Relaxed structures: NaZnSO4F

One point defect at a time was put into NaZnSO4F: O vacancy (site 2 of 2); Na vacancy; S vacancy. The perfect cell has 32 atoms. Its lattice was held, and the atoms relaxed.

NaZnSO4F (C2/c), relaxed in r2SCAN:
{"group": "C2/c", "cell": {"a": 6.638, "b": 8.617, "c": 7.083, "beta": 114.08}, "sites": [["F", "4e", 0, 0.0852, 0.25], ["Na", "4e", 0, 0.3356, 0.25], ["O", "8f", 0.1067, 0.2216, 0.6446], ["O", "8f", 0.1654, 0.4218, 0.9054], ["S", "4e", 0, 0.3201, 0.75], ["Zn", "4a", 0, 0, 0]]}

NaZnSO4F (C2/c), relaxed in PBEsol:
{"group": "C2/c", "cell": {"a": 6.663, "b": 8.623, "c": 7.114, "beta": 114.16}, "sites": [["F", "4e", 0, 0.0856, 0.25], ["Na", "4e", 0, 0.3366, 0.25], ["O", "8f", 0.1069, 0.2197, 0.6443], ["O", "8f", 0.166, 0.4208, 0.9055], ["S", "4e", 0, 0.3185, 0.75], ["Zn", "4a", 0, 0, 0]]}

NaZnSO4F (C2/c), relaxed in r2SCAN+D4:
{"group": "C2/c", "cell": {"a": 6.602, "b": 8.598, "c": 7.05, "beta": 114.02}, "sites": [["F", "4e", 0, 0.0861, 0.25], ["Na", "4e", 0, 0.3362, 0.25], ["O", "8f", 0.1083, 0.2215, 0.6451], ["O", "8f", 0.1652, 0.422, 0.9068], ["S", "4e", 0, 0.3201, 0.75], ["Zn", "4a", 0, 0, 0]]}

A neutral O vacancy (site 2 of 2) in NaZnSO4F (C2/c), 32-atom cell, relaxed in r2SCAN:
31
Lattice="6.6379 0 -0.0261 -0.4543 -4.3087 -6.4646 -0.4543 4.3087 -6.4646" pbc="T T T"
F 4.82 -0.704 -11.374
Zn 4.522 0.117 -9.671
O -0.287 0.66 -9.1
O 4.555 -1.864 -8.852
O 1.281 2.442 -8.682
F 3.492 0.717 -8.196
S 3.56 -2.716 -8.139
S 0.286 1.557 -8.049
Na 0.144 -1.463 -7.885
Na 3.477 2.909 -7.856
O 2.529 -1.854 -7.491
O 5.851 2.355 -7.425
O 4.217 -3.535 -7.097
O 0.898 0.664 -7.043
Zn 2.846 0.04 -6.476
Zn -0.357 4.223 -6.419
O 4.837 -0.706 -5.921
O 1.506 3.662 -5.779
O -0.126 -2.418 -5.558
O 3.125 1.854 -5.598
Na 2.34 -2.893 -5.183
S 5.496 -1.567 -4.908
F 2.186 -0.787 -4.853
Na 5.396 1.42 -4.786
S 2.199 2.745 -4.751
O 4.49 -2.427 -4.225
O 1.088 1.853 -4.19
O 6.133 -0.69 -3.902
Zn 1.42 0.027 -3.279
O 3.387 0.677 -2.654
F 0.688 0.691 -1.61

A neutral O vacancy (site 2 of 2) in NaZnSO4F (C2/c), 32-atom cell, relaxed in PBEsol:
31
Lattice="6.6628 0 -0.0318 -0.4506 -4.3114 -6.4883 -0.4506 4.3114 -6.4883" pbc="T T T"
F 4.831 -0.703 -11.426
Zn 4.564 0.13 -9.707
O -0.274 0.674 -9.142
O 4.579 -1.839 -8.897
O 1.304 2.462 -8.711
S 3.57 -2.692 -8.182
F 3.522 0.733 -8.231
S 0.3 1.571 -8.08
Na 0.131 -1.463 -7.89
Na 3.502 2.927 -7.873
O 2.533 -1.821 -7.534
O 5.884 2.372 -7.457
O 4.225 -3.515 -7.134
O 0.912 0.669 -7.073
Zn 2.857 0.036 -6.511
Zn -0.321 4.207 -6.425
O 4.862 -0.717 -5.95
O 1.525 3.665 -5.772
O -0.117 -2.44 -5.582
O 3.14 1.833 -5.628
Na 2.384 -2.9 -5.231
S 5.523 -1.585 -4.934
F 2.202 -0.796 -4.873
Na 5.398 1.411 -4.786
S 2.208 2.711 -4.756
O 4.508 -2.447 -4.248
O 1.076 1.815 -4.223
O 6.162 -0.707 -3.919
Zn 1.418 0.013 -3.293
O 3.39 0.705 -2.683
F 0.691 0.686 -1.608

A neutral O vacancy (site 2 of 2) in NaZnSO4F (C2/c), 32-atom cell, relaxed in r2SCAN+D4:
31
Lattice="6.6021 0 -0.0234 -0.4543 -4.2992 -6.4383 -0.4543 4.2992 -6.4383" pbc="T T T"
F 4.783 -0.709 -11.33
Zn 4.491 0.11 -9.632
O -0.282 0.653 -9.072
O 4.538 -1.862 -8.812
O 1.277 2.437 -8.646
F 3.459 0.716 -8.168
S 3.541 -2.714 -8.103
S 0.28 1.553 -8.018
Na 0.145 -1.455 -7.857
Na 3.459 2.903 -7.828
O 2.507 -1.854 -7.462
O 5.803 2.35 -7.402
O 4.193 -3.532 -7.058
O 0.883 0.664 -7.003
Zn 2.83 0.039 -6.447
Zn -0.364 4.216 -6.396
O 4.811 -0.702 -5.902
O 1.499 3.656 -5.764
O 3.115 1.85 -5.571
O -0.12 -2.412 -5.529
Na 2.313 -2.891 -5.141
S 5.463 -1.562 -4.883
F 2.17 -0.789 -4.831
Na 5.374 1.415 -4.772
S 2.191 2.747 -4.73
O 4.455 -2.42 -4.203
O 1.08 1.862 -4.162
O 6.093 -0.683 -3.876
Zn 1.414 0.032 -3.265
O 3.376 0.668 -2.647
F 0.684 0.697 -1.603

A neutral Na vacancy in NaZnSO4F (C2/c), 32-atom cell, spin-polarized, relaxed in r2SCAN:
31
Lattice="6.6379 0 -0.0261 -0.4543 -4.3087 -6.4646 -0.4543 4.3087 -6.4646" pbc="T T T"
F 5.048 -0.702 -11.372
O 2.423 -0.735 -10.371
Zn 4.423 -0.074 -9.664
O -0.368 0.733 -9.116
O 4.566 -1.953 -8.824
O 1.281 2.433 -8.754
S 3.581 -2.778 -8.097
F 3.581 0.655 -8.097
S 0.262 1.575 -8.084
Na 3.581 2.841 -8.097
O 2.596 -1.953 -7.369
O 5.88 2.433 -7.44
O 4.269 -3.667 -7.125
O 0.892 0.733 -7.052
Zn -0.431 -4.208 -6.48
Zn 2.739 -0.074 -6.53
O 1.527 3.678 -5.874
O 4.738 -0.735 -5.823
O 3.162 1.899 -5.645
O -0.176 -2.413 -5.429
Na 5.536 1.424 -5.088
S 2.18 2.751 -4.914
S 5.435 -1.558 -4.816
F 2.113 -0.702 -4.822
Na 2.08 -2.885 -4.641
O 1.154 1.896 -4.274
O 4.454 -2.41 -4.085
O 6.089 -0.631 -3.856
Zn 1.409 0.1 -3.223
O 3.347 0.642 -2.605
F 0.716 0.784 -1.619

A neutral Na vacancy in NaZnSO4F (C2/c), 32-atom cell, spin-polarized, relaxed in PBEsol:
31
Lattice="6.6628 0 -0.0318 -0.4506 -4.3114 -6.4883 -0.4506 4.3114 -6.4883" pbc="T T T"
F 5.073 -0.707 -11.419
O 2.441 -0.745 -10.413
Zn 4.451 -0.067 -9.705
O -0.366 0.741 -9.151
O 4.596 -1.934 -8.859
O 1.294 2.448 -8.792
S 3.601 -2.761 -8.13
F 3.601 0.664 -8.13
S 0.27 1.587 -8.114
Na 3.601 2.855 -8.13
O 5.908 2.448 -7.469
O 2.606 -1.934 -7.401
O 4.291 -3.657 -7.153
O 0.906 0.741 -7.078
Zn 2.752 -0.067 -6.556
Zn -0.432 -4.213 -6.509
O 1.531 3.669 -5.899
O 4.761 -0.745 -5.848
O 3.177 1.881 -5.669
O -0.166 -2.431 -5.451
Na 5.559 1.416 -5.106
S 2.189 2.738 -4.934
S 5.464 -1.573 -4.838
F 2.129 -0.707 -4.841
Na 2.094 -2.895 -4.667
O 1.156 1.88 -4.29
O 4.475 -2.431 -4.103
O 6.121 -0.642 -3.873
Zn 1.422 0.098 -3.232
O 3.362 0.655 -2.62
F 0.72 0.79 -1.626

A neutral Na vacancy in NaZnSO4F (C2/c), 32-atom cell, spin-polarized, relaxed in r2SCAN+D4:
31
Lattice="6.6021 0 -0.0234 -0.4543 -4.2992 -6.4383 -0.4543 4.2992 -6.4383" pbc="T T T"
F 5.016 -0.708 -11.325
O 2.401 -0.729 -10.317
Zn 4.395 -0.076 -9.623
O -0.364 0.726 -9.088
O 4.551 -1.948 -8.779
O 1.279 2.427 -8.714
S 3.558 -2.772 -8.063
F 3.558 0.661 -8.063
S 0.257 1.568 -8.051
Na 3.558 2.84 -8.063
O 5.838 2.427 -7.411
O 2.566 -1.948 -7.346
O 4.235 -3.661 -7.082
O 0.879 0.726 -7.013
Zn -0.43 -4.199 -6.455
Zn 2.722 -0.076 -6.502
O 1.52 3.672 -5.857
O 4.715 -0.729 -5.808
O 3.151 1.893 -5.614
O -0.168 -2.406 -5.408
Na 5.501 1.416 -5.063
S 2.167 2.747 -4.89
S 5.404 -1.553 -4.797
F 2.1 -0.708 -4.8
Na 2.07 -2.883 -4.624
O 1.137 1.894 -4.256
O 4.42 -2.406 -4.073
O 6.051 -0.627 -3.83
Zn 1.399 0.1 -3.209
O 3.336 0.639 -2.604
F 0.712 0.797 -1.613

A neutral S vacancy in NaZnSO4F (C2/c), 32-atom cell, spin-polarized, relaxed in r2SCAN:
31
Lattice="6.6379 0 -0.0261 -0.4543 -4.3087 -6.4646 -0.4543 4.3087 -6.4646" pbc="T T T"
F 5.083 -0.727 -11.322
O 2.357 -0.738 -10.309
Zn 4.244 -0.05 -9.737
O -0.317 0.905 -8.956
O 4.58 -1.917 -8.797
O 1.134 2.373 -8.727
S 3.581 -2.774 -8.097
Na 0.262 -1.318 -8.084
F 3.581 0.696 -8.097
Na 3.581 2.862 -8.097
O 6.027 2.373 -7.467
O 2.581 -1.917 -7.397
O 0.841 0.905 -7.212
O 4.261 -3.65 -7.113
Zn 2.918 -0.05 -6.457
Zn -0.394 4.235 -6.52
O 4.804 -0.738 -5.885
O 1.541 3.667 -5.855
O 3.18 1.9 -5.596
O -0.172 -2.44 -5.461
Na 5.587 1.404 -5.092
F 2.079 -0.727 -4.872
S 2.165 2.731 -4.89
S 5.451 -1.578 -4.84
Na 2.029 -2.904 -4.637
O 1.15 1.869 -4.242
O 4.436 -2.409 -4.134
O 6.074 -0.642 -3.875
Zn 1.372 -0.074 -3.183
O 3.355 0.658 -2.617
F 0.716 0.82 -1.619

A neutral S vacancy in NaZnSO4F (C2/c), 32-atom cell, spin-polarized, relaxed in PBEsol:
31
Lattice="6.6628 0 -0.0318 -0.4506 -4.3114 -6.4883 -0.4506 4.3114 -6.4883" pbc="T T T"
F 5.103 -0.741 -11.375
O 2.394 -0.75 -10.348
Zn 4.305 -0.04 -9.765
O -0.373 0.907 -8.946
O 4.613 -1.9 -8.826
O 1.091 2.377 -8.778
S 3.601 -2.759 -8.13
Na 0.27 -1.312 -8.114
F 3.601 0.709 -8.13
Na 3.601 2.878 -8.13
O 6.111 2.377 -7.482
O 2.589 -1.9 -7.434
O 0.912 0.907 -7.282
O 4.28 -3.642 -7.139
Zn 2.897 -0.04 -6.495
Zn -0.4 4.252 -6.536
O 4.808 -0.75 -5.913
O 1.541 3.668 -5.863
O 3.192 1.888 -5.629
O -0.172 -2.456 -5.493
Na 5.635 1.39 -5.167
S 5.472 -1.587 -4.868
F 2.099 -0.741 -4.885
S 2.181 2.724 -4.904
Na 2.018 -2.922 -4.606
O 1.162 1.856 -4.248
O 4.46 -2.424 -4.144
O 6.111 -0.643 -3.909
Zn 1.39 -0.059 -3.204
O 3.372 0.669 -2.634
F 0.72 0.812 -1.626

A neutral S vacancy in NaZnSO4F (C2/c), 32-atom cell, spin-polarized, relaxed in r2SCAN+D4:
31
Lattice="6.6021 0 -0.0234 -0.4543 -4.2992 -6.4383 -0.4543 4.2992 -6.4383" pbc="T T T"
F 5.051 -0.731 -11.275
O 2.341 -0.732 -10.258
Zn 4.237 -0.04 -9.689
O -0.318 0.89 -8.929
O 4.561 -1.913 -8.757
O 1.126 2.36 -8.687
S 3.558 -2.768 -8.063
Na 0.257 -1.315 -8.051
F 3.558 0.705 -8.063
Na 3.558 2.862 -8.063
O 2.556 -1.913 -7.368
O 5.991 2.36 -7.438
O 0.833 0.89 -7.172
O 4.231 -3.645 -7.074
Zn -0.394 4.226 -6.492
Zn 2.88 -0.04 -6.436
O 4.776 -0.732 -5.867
O 1.537 3.663 -5.837
O 3.171 1.896 -5.568
O -0.167 -2.432 -5.439
Na 5.543 1.397 -5.058
F 2.066 -0.731 -4.851
S 2.153 2.728 -4.866
S 5.418 -1.571 -4.821
Na 2.028 -2.902 -4.629
O 1.136 1.867 -4.224
O 4.401 -2.403 -4.119
O 6.034 -0.636 -3.849
Zn 1.363 -0.074 -3.171
O 3.34 0.654 -2.613
F 0.712 0.821 -1.613
